Relaxed structures: RhCo3

In RhCo3, one Rh atom in 8 was replaced by Cu, Nb or Au. All runs used one cell of 32 atoms, in which the atoms and the lattice relaxed.

Cu substituting for Rh in RhCo3 (Pm-3m), 1 in 8, spin-polarized, relaxed in PBEsol:
{"group": "Pm-3m", "cell": {"a": 7.122}, "sites": [["Co", "12i", 0, 0.2471, 0.2471], ["Co", "12j", 0.2498, 0.2498, 0.5], ["Cu", "1a", 0, 0, 0], ["Rh", "1b", 0.5, 0.5, 0.5], ["Rh", "3c", 0, 0.5, 0.5], ["Rh", "3d", 0, 0, 0.5]]}

Cu substituting for Rh in RhCo3 (Pm-3m), 1 in 8, spin-polarized, relaxed in r2SCAN:
{"group": "Pm-3m", "cell": {"a": 7.226}, "sites": [["Co", "12i", 0, 0.2482, 0.2482], ["Co", "12j", 0.25, 0.25, 0.5], ["Cu", "1a", 0, 0, 0], ["Rh", "1b", 0.5, 0.5, 0.5], ["Rh", "3c", 0, 0.5, 0.5], ["Rh", "3d", 0, 0, 0.5]]}

Nb substituting for Rh in RhCo3 (Pm-3m), 1 in 8, spin-polarized, relaxed in PBEsol:
{"group": "Pm-3m", "cell": {"a": 7.145}, "sites": [["Co", "12i", 0, 0.2522, 0.2522], ["Co", "12j", 0.2496, 0.2496, 0.5], ["Nb", "1a", 0, 0, 0], ["Rh", "1b", 0.5, 0.5, 0.5], ["Rh", "3c", 0, 0.5, 0.5], ["Rh", "3d", 0, 0, 0.5]]}

Nb substituting for Rh in RhCo3 (Pm-3m), 1 in 8, spin-polarized, relaxed in r2SCAN (doubtful):
{"group": "Pm-3m", "cell": {"a": 7.263}, "sites": [["Co", "12i", 0, 0.2534, 0.2534], ["Co", "12j", 0.2505, 0.2505, 0.5], ["Nb", "1a", 0, 0, 0], ["Rh", "1b", 0.5, 0.5, 0.5], ["Rh", "3c", 0, 0.5, 0.5], ["Rh", "3d", 0, 0, 0.5]]}

Au substituting for Rh in RhCo3 (Pm-3m), 1 in 8, spin-polarized, relaxed in PBEsol:
{"group": "Pm-3m", "cell": {"a": 7.159}, "sites": [["Au", "1a", 0, 0, 0], ["Co", "12i", 0, 0.2533, 0.2533], ["Co", "12j", 0.2498, 0.2498, 0.5], ["Rh", "1b", 0.5, 0.5, 0.5], ["Rh", "3c", 0, 0.5, 0.5], ["Rh", "3d", 0, 0, 0.5]]}

Au substituting for Rh in RhCo3 (Pm-3m), 1 in 8, spin-polarized, relaxed in r2SCAN:
{"group": "Pm-3m", "cell": {"a": 7.266}, "sites": [["Au", "1a", 0, 0, 0], ["Co", "12i", 0, 0.2538, 0.2538], ["Co", "12j", 0.2506, 0.2506, 0.5], ["Rh", "1b", 0.5, 0.5, 0.5], ["Rh", "3c", 0, 0.5, 0.5], ["Rh", "3d", 0, 0, 0.5]]}
